Crystal record: Ba5SrS6 (C2/m)

Ba5SrS6 was derived from Ba5SrO6 (C2/m) by replacing O by S.

HSE06: hybrid DFT (our DFT code), gave the structure
r2SCAN: meta-GGA DFT (our DFT code), relaxed for itself
PBE0-1/3+SOC: hybrid DFT (our DFT code), at the HSE06 geometry
SevenNet-0: machine-learned potential, relaxed for itself

Computing times, on virtual CPUs of a shared AMD EPYC server
Method | k-points | One run
HSE06 (our DFT code) | 5×5×4 | 67 s on 6 CPUs
r2SCAN (our DFT code) | 5×5×4 | 1.8 min on 1 CPU
r2SCAN+D3(BJ)-ATM (our DFT code) | 5×5×4 | 58 s on 1 CPU
SCAN+rVV10 (VASP) | 5×5×4 | not given
PBE0-1/3+SOC (our DFT code) | 3×3×2 | 3.7 min on 4 CPUs
SevenNet-0 | n/a | under 1 s on 1 CPU
One run is the wall time to compute the 12-atom cell from scratch, at fixed geometry with those k-points, plus any analysis of its bands, orbitals and charges, which differs between methods.

The formation energy's elemental references include the S8 molecule. PBE0-1/3 is a global hybrid on PBE, with a third of exact exchange in place of PBE0's quarter. PBE0-1/3 typically makes a semiconductor's gap 1.1 eV too wide.

The crystal is monoclinic (C2/m). Its primitive cell in extended XYZ format, in Å:
12
Lattice="3.889 -6.7354 -0.0097 3.889 6.7354 -0.0097 -2.5753 0 7.3349" pbc="T T T"
S 0.078 0 5.461
S 5.124 0 1.855
S 3.87 -2.19 5.455
S 1.333 2.19 1.861
S 1.333 -2.19 1.861
S 3.87 2.19 5.455
Sr 2.601 0 3.658
Ba 0 0 0
Ba 3.889 -2.244 -0.01
Ba 3.889 2.244 -0.01
Ba 2.601 -4.491 3.658
Ba 2.601 4.491 3.658

Ba has 6 S at 3.17 to 3.25 Å; Sr has 6 S at 3.10 Å.

Band gap (eV): HSE06 gives 3.16, r2SCAN gives 2.61, PBE0-1/3+SOC gives 4.35
Formation energy (eV/atom): HSE06 gives −2.312, r2SCAN gives −2.445, SevenNet-0 gives −2.130
Volume per atom (Å³): HSE06 gives 31.99, r2SCAN gives 32.22, SevenNet-0 gives 32.57
Bulk modulus (GPa): SevenNet-0 gives 33
Harmonic-mean hole mass (m_e): HSE06 gives 0.58, r2SCAN gives 0.62

In HSE06 the gap is indirect.

At 0 K, SevenNet-0 finds no imaginary vibration at the zone centre.